Relaxed structures: ZrAlB4

The amount of Cd in strained ZrAlB4 was varied, by putting it in place of one Al atom in cells of 48 and 24 atoms. In each cell the atoms and the lattice normal to the strained plane relaxed.

Cd substituting for Al in ZrAlB4 (Pmmm), under +1% of biaxial strain in the (001) plane ({10-10} on the underlying hexagonal axes), 12.5% Cd, relaxed in PBE (VASP):
{"group": "Fmmm", "cell": {"a": 10.642, "b": 12.572, "c": 13.832}, "sites": [["Al", "4b", 0, 0, 0.5], ["Al", "8c", 0, 0.25, 0.25], ["Al", "8h", 0, 0.244, 0.5], ["Al", "8i", 0, 0, 0.2524], ["B", "16n", 0.1635, 0, 0.3744], ["B", "16n", 0.1654, 0, 0.1295], ["B", "32p", 0.0811, 0.1275, 0.1309], ["B", "32p", 0.0813, 0.1245, 0.3759], ["B", "32p", 0.1635, 0.2494, 0.3745], ["Cd", "4a", 0, 0, 0], ["Zr", "16k", 0.25, 0.1248, 0.25], ["Zr", "16o", 0.2493, 0.1251, 0]]}

Cd substituting for Al in ZrAlB4 (Pmmm), under +1% of biaxial strain in the (001) plane ({10-10} on the underlying hexagonal axes), 25% Cd, relaxed in PBE (VASP):
{"group": "Fmmm", "cell": {"a": 6.916, "b": 10.687, "c": 12.572}, "sites": [["Al", "4b", 0, 0, 0.5], ["Al", "8i", 0, 0, 0.2552], ["B", "16k", 0.25, 0.1635, 0.25], ["B", "16o", 0.2413, 0.1655, 0.5], ["B", "32p", 0.2365, 0.0816, 0.3734], ["Cd", "4a", 0, 0, 0], ["Zr", "16m", 0, 0.2472, 0.1251]]}
